Crystal record: CoCrV2O8 (C2/m)

The starting structure is that of CrVO4 (C2/m), with the Cr on one of its sites replaced by Co.

Method
VASP relaxed the atoms and the lattice in PBE+U, with PBE PAW potentials (O, V_pv, Cr_pv, Co), a 520 eV cutoff, Gaussian smearing of 0.05 eV, U = 3.25 eV on V d, U = 3.7 eV on Cr d, U = 3.32 eV on Co d and 4×4×4 k-points along the computed cell's own vectors. r2SCAN was run once at that geometry, with no U, from the same starting spins. Its potential for Cr has the 3p shell in the core. The spins are collinear and spin–orbit coupling is left out, so no moment has an orbital part. An atom's moment is the part within a sphere round it, so the atoms' moments needn't add up to the cell's. In a test, such moments on V to Ni lay typically 0.2 to 0.4 μB from measured ordered moments. In a test, a search of spin orders like the one below ended with antiparallel spins for three in four known antiferromagnets, and with parallel ones for seven in eight ferromagnets.

Computing times, on virtual CPUs of a shared Intel Xeon server
Method | k-points | Work | Runs | Total CPU time
PBE+U (VASP) | 4×4×4 | 1 cell of 24 atoms, relaxed | 14 | 18 h
r2SCAN (VASP) | 4×4×4 | 1 cell of 24 atoms, fixed geometry | 1 | 96 min
A total includes any relaxation, mostly from another method's geometry, and further runs for band edges, spin states, other properties or references, whose cells and meshes can differ.

The PBE+U formation energy is against the pure elements, each relaxed by the same method but with no U on V, Cr or Co. It includes the fitted corrections of Wang et al. (2021) that the Materials Project uses: −0.687 eV for each O, −1.700 eV for each V, −1.999 eV for each Cr and −1.638 eV for each Co. In a test on known compounds, such values lay typically 0.05 eV per atom from measured enthalpies, and over 0.18 in one case of ten. It doesn't show whether the crystal is stable against other compounds.

Structure
The crystal is monoclinic (C2/m). Its 24-atom cell in POSCAR format:
CoCrV2O8
1.0
4.9587 -4.5133 -0.0066
4.9587 4.5133 -0.0066
-2.0943 0 6.6361
O V Cr Co
16 4 2 2
Direct
0.5254 0.2041 0.9724
0.7959 0.4746 0.0276
0.4746 0.7959 0.0276
0.2041 0.5254 0.9724
0.7964 0.1053 0.6996
0.8947 0.2036 0.3004
0.2036 0.8947 0.3004
0.1053 0.7964 0.6996
0.8621 0.8621 0.963
0.1379 0.1379 0.037
0.203 0.203 0.6419
0.797 0.797 0.3581
0.4998 0.7909 0.6103
0.5002 0.2091 0.3897
0.2091 0.5002 0.3897
0.7909 0.4998 0.6103
0.7257 0.7257 0.0987
0.2743 0.2743 0.9013
0.251 0.749 0.5
0.749 0.251 0.5
0.1778 0.8222 0
0.8222 0.1778 0
0.2018 0.2018 0.3653
0.7982 0.7982 0.6347

Spin moments in μB, in the same order of atoms:
PBE+U: 0.06 0.06 0.06 0.06 0.14 0.14 0.14 0.14 0.09 0.09 0.13 0.13 0.11 0.11 0.11 0.11 −0.08 −0.08 0.05 0.05 −2.88 −2.88 3.08 3.08
r2SCAN: 0.06 0.06 0.06 0.06 0.14 0.14 0.14 0.14 0.08 0.08 0.15 0.15 0.12 0.12 0.12 0.12 −0.12 −0.12 0.01 0.01 −2.77 −2.77 3.00 3.00

Results
Net spin moment of the 24-atom cell: PBE+U gives 2.00 μB, r2SCAN gives 2.00 μB
Formation energy: PBE+U gives −2.079 eV/atom
Volume: PBE+U gives 12.37 Å³ per atom

In PBE+U the state given has antiparallel spins that don't cancel, and a gap at the computed k-points. Its spins started with sizes of 4 μB on Cr and 4 μB on Co. The crystal was first relaxed from a start with parallel spins, and two other patterns of signs were then tried at that geometry. The lower lay 23 meV per atom of Co or Cr below the first state, so it was relaxed in its turn and is the one given. The first had parallel spins, with a net moment of 14.00 μB for this cell. An order that wasn't tried may lie lower. The same was done from low starting moments on Co, which ended 11 meV per atom higher, with no moment on Co. The relaxation kept the symmetry of the atoms and their starting spins. Any distortions of under 0.02 Å were then averaged out.